Crystal record: LiCaPbNbO6 (F-43m)

This crystal was built from KCaZrNbO6 (F-43m) by replacing Zr by Hf, then replacing K by Li, then replacing Hf by Pb.

How was it computed?
VASP relaxed the cell in PBEsol, with PBE PAW potentials (Li_sv, O, Ca_sv, Nb_sv, Pb_d), a 520 eV cutoff, Gaussian smearing of 0.02 eV. That geometry also served for the hybrid HSE06@PBE (GPAW). A copy was also relaxed with the machine-learned potential MACE-MPA-0.

Computing times, on virtual CPUs of a shared server
Method | k-points | One run
PBEsol (VASP) | 6×6×6 | not given
r2SCAN+rVV10 (VASP) | 6×6×6 | not given
HSE06@PBE (GPAW) | 3×3×3 | 2.1 min on 2 CPUs
MACE-MPA-0 | n/a | under 1 s on 1 CPU
One run is the wall time to compute the 10-atom cell from scratch, at fixed geometry with those k-points, plus any analysis of its bands, orbitals and charges, which differs between methods.

A machine-learned potential finds that this structure, once disturbed, distorts and gains at least 210 meV per atom. The HSE06@PBE k-mesh misses a band edge, which was reached by a step of 0.72 eV along the PBEsol bands. Spin-orbit coupling is left out of the properties listed below, though the crystal holds Pb.

What does the calculation predict?
Method | Band gap (eV) | Formation energy (eV/atom) | Volume per atom (Å³) | Harmonic-mean electron mass (m_e)
PBEsol | 2.05 | −2.044 | 13.39 | 0.304
HSE06@PBE | 3.84 | n/a | n/a | n/a
MACE-MPA-0 | n/a | −2.058 | 14.12 | n/a

In PBEsol the gap is nearly direct; the valence edge is mainly O p; the conduction edge is mainly Pb s and Nb d.

What is known of its stability?
At 0 K, PBEsol finds it unstable, with imaginary vibration at the zone centre (down to 218i cm⁻¹).

Where are the atoms?
The crystal is cubic (F-43m). Its primitive cell in extended XYZ format, in Å:
10
Lattice="0 4.0606 4.0606 4.0606 0 4.0606 4.0606 4.0606 0" pbc="T T T"
O 1.953 4.061 4.061
O 6.168 4.061 4.061
O 4.061 1.953 4.061
O 4.061 6.168 4.061
O 4.061 4.061 1.953
O 4.061 4.061 6.168
Li 2.03 2.03 2.03
Ca 6.091 6.091 6.091
Pb 4.061 4.061 4.061
Nb 0 0 0